Relaxed structures: Cr2NbMoN4

One point defect at a time was put into Cr2NbMoN4: Cr vacancy (site 2 of 2); N interstitial. The perfect cell has 32 atoms. Its lattice was held, and the atoms relaxed.

Cr2NbMoN4 (P3m1), relaxed in r2SCAN:
{"group": "P3m1", "cell": {"a": 2.798, "c": 10.882}, "sites": [["Cr", "1a", 0, 0, 0.262], ["Cr", "1a", 0, 0, 0.4914], ["Mo", "1a", 0, 0, 0.7376], ["N", "1b", "1/3", "2/3", 0.6112], ["N", "1b", "1/3", "2/3", 0.8628], ["N", "1c", "2/3", "1/3", 0.1493], ["N", "1c", "2/3", "1/3", 0.3779], ["Nb", "1a", 0, 0, 0.0079]]}

Cr2NbMoN4 (P3m1), relaxed in r2SCAN+rVV10:
{"group": "P3m1", "cell": {"a": 2.792, "c": 10.868}, "sites": [["Cr", "1a", 0, 0, 0.262], ["Cr", "1a", 0, 0, 0.4915], ["Mo", "1a", 0, 0, 0.7376], ["N", "1b", "1/3", "2/3", 0.611], ["N", "1b", "1/3", "2/3", 0.8629], ["N", "1c", "2/3", "1/3", 0.1493], ["N", "1c", "2/3", "1/3", 0.3779], ["Nb", "1a", 0, 0, 0.0078]]}

A neutral Cr vacancy (site 2 of 2) in Cr2NbMoN4 (P3m1), 32-atom cell, spin-polarized, relaxed in r2SCAN (doubtful):
{"group": "P3m1", "cell": {"a": 5.597, "c": 10.882}, "sites": [["Cr", "1a", 0, 0, 0.7281], ["Cr", "3d", 0.0017, 0.5008, 0.5116], ["Cr", "3d", 0.5101, 0.0201, 0.7406], ["Mo", "1a", 0, 0, 0.2685], ["Mo", "3d", 0.0021, 0.501, 0.2604], ["N", "1b", "1/3", "2/3", 0.6101], ["N", "1b", "1/3", "2/3", 0.8495], ["N", "1c", "2/3", "1/3", 0.1366], ["N", "1c", "2/3", "1/3", 0.3828], ["N", "3d", 0.1658, 0.3316, 0.1387], ["N", "3d", 0.1705, 0.3411, 0.3825], ["N", "3d", 0.3322, 0.1661, 0.8561], ["N", "3d", 0.3454, 0.1727, 0.6253], ["Nb", "1a", 0, 0, 0.9935], ["Nb", "3d", 0.0028, 0.5014, 0.9923]]}

A neutral Cr vacancy (site 2 of 2) in Cr2NbMoN4 (P3m1), 32-atom cell, spin-polarized, relaxed in PBEsol:
{"group": "P3m1", "cell": {"a": 5.561, "c": 10.821}, "sites": [["Cr", "1a", 0, 0, 0.7308], ["Cr", "3d", 0.5019, 0.0039, 0.7378], ["Cr", "3d", 0.5072, 0.0144, 0.5085], ["Mo", "1a", 0, 0, 0.2693], ["Mo", "3d", 0.0032, 0.5016, 0.2622], ["N", "1b", "1/3", "2/3", 0.6192], ["N", "1b", "1/3", "2/3", 0.8516], ["N", "1c", "2/3", "1/3", 0.1369], ["N", "1c", "2/3", "1/3", 0.3891], ["N", "3d", 0.1661, 0.3323, 0.1371], ["N", "3d", 0.1698, 0.3395, 0.3866], ["N", "3d", 0.3338, 0.1669, 0.8511], ["N", "3d", 0.3396, 0.1698, 0.6248], ["Nb", "1a", 0, 0, 0.9921], ["Nb", "3d", 0.0004, 0.5002, 0.9927]]}

A neutral Cr vacancy (site 2 of 2) in Cr2NbMoN4 (P3m1), 32-atom cell, spin-polarized, relaxed in r2SCAN+rVV10 (doubtful):
{"group": "P3m1", "cell": {"a": 5.584, "c": 10.868}, "sites": [["Cr", "1a", 0, 0, 0.7281], ["Cr", "3d", 0.0016, 0.5008, 0.5114], ["Cr", "3d", 0.5096, 0.0193, 0.7404], ["Mo", "1a", 0, 0, 0.2688], ["Mo", "3d", 0.002, 0.501, 0.2605], ["N", "1b", "1/3", "2/3", 0.6108], ["N", "1b", "1/3", "2/3", 0.8494], ["N", "1c", "2/3", "1/3", 0.1365], ["N", "1c", "2/3", "1/3", 0.3832], ["N", "3d", 0.1658, 0.3316, 0.1386], ["N", "3d", 0.1704, 0.3408, 0.383], ["N", "3d", 0.3322, 0.1661, 0.8557], ["N", "3d", 0.3448, 0.1724, 0.6251], ["Nb", "1a", 0, 0, 0.9936], ["Nb", "3d", 0.0026, 0.5013, 0.9923]]}

A neutral N interstitial in Cr2NbMoN4 (P3m1), 32-atom cell, spin-polarized, relaxed in r2SCAN (doubtful):
{"group": "P3m1", "cell": {"a": 5.597, "c": 10.882}, "sites": [["Cr", "1b", "1/3", "2/3", 0.5172], ["Cr", "1b", "1/3", "2/3", 0.7454], ["Cr", "3d", 0.2919, 0.1459, 0.5034], ["Cr", "3d", 0.3137, 0.1569, 0.7535], ["Mo", "1b", "1/3", "2/3", 0.2617], ["Mo", "3d", 0.3372, 0.1686, 0.2625], ["N", "1a", 0, 0, 0.1416], ["N", "1a", 0, 0, 0.3831], ["N", "1c", "2/3", "1/3", 0.5575], ["N", "1c", "2/3", "1/3", 0.6765], ["N", "1c", "2/3", "1/3", 0.8733], ["N", "3d", 0.0078, 0.5039, 0.3848], ["N", "3d", 0.1654, 0.3309, 0.624], ["N", "3d", 0.1679, 0.3359, 0.8614], ["N", "3d", 0.5004, 0.0008, 0.1387], ["Nb", "1b", "1/3", "2/3", 0.9982], ["Nb", "3d", 0.3332, 0.1666, 0.9997]]}

A neutral N interstitial in Cr2NbMoN4 (P3m1), 32-atom cell, spin-polarized, relaxed in PBEsol:
{"group": "P3m1", "cell": {"a": 5.561, "c": 10.821}, "sites": [["Cr", "1b", "1/3", "2/3", 0.5106], ["Cr", "1b", "1/3", "2/3", 0.7437], ["Cr", "3d", 0.2918, 0.1459, 0.5056], ["Cr", "3d", 0.3179, 0.1589, 0.7525], ["Mo", "1b", "1/3", "2/3", 0.2621], ["Mo", "3d", 0.3358, 0.1679, 0.2632], ["N", "1a", 0, 0, 0.1407], ["N", "1a", 0, 0, 0.3855], ["N", "1c", "2/3", "1/3", 0.555], ["N", "1c", "2/3", "1/3", 0.6746], ["N", "1c", "2/3", "1/3", 0.871], ["N", "3d", 0.0074, 0.5037, 0.387], ["N", "3d", 0.1664, 0.3328, 0.6276], ["N", "3d", 0.1678, 0.3356, 0.8598], ["N", "3d", 0.5001, 0.0002, 0.1379], ["Nb", "1b", "1/3", "2/3", 0.9971], ["Nb", "3d", 0.333, 0.1665, 0.9992]]}

A neutral N interstitial in Cr2NbMoN4 (P3m1), 32-atom cell, spin-polarized, relaxed in r2SCAN+rVV10 (doubtful):
{"group": "P3m1", "cell": {"a": 5.584, "c": 10.868}, "sites": [["Cr", "1b", "1/3", "2/3", 0.5171], ["Cr", "1b", "1/3", "2/3", 0.7453], ["Cr", "3d", 0.292, 0.146, 0.5032], ["Cr", "3d", 0.3139, 0.1569, 0.7534], ["Mo", "1b", "1/3", "2/3", 0.2618], ["Mo", "3d", 0.3373, 0.1686, 0.2626], ["N", "1a", 0, 0, 0.1414], ["N", "1a", 0, 0, 0.383], ["N", "1c", "2/3", "1/3", 0.5572], ["N", "1c", "2/3", "1/3", 0.6763], ["N", "1c", "2/3", "1/3", 0.8727], ["N", "3d", 0.0078, 0.5039, 0.3853], ["N", "3d", 0.1655, 0.331, 0.6244], ["N", "3d", 0.168, 0.336, 0.8613], ["N", "3d", 0.5004, 0.0008, 0.1386], ["Nb", "1b", "1/3", "2/3", 0.9983], ["Nb", "3d", 0.3332, 0.1666, 0.9997]]}
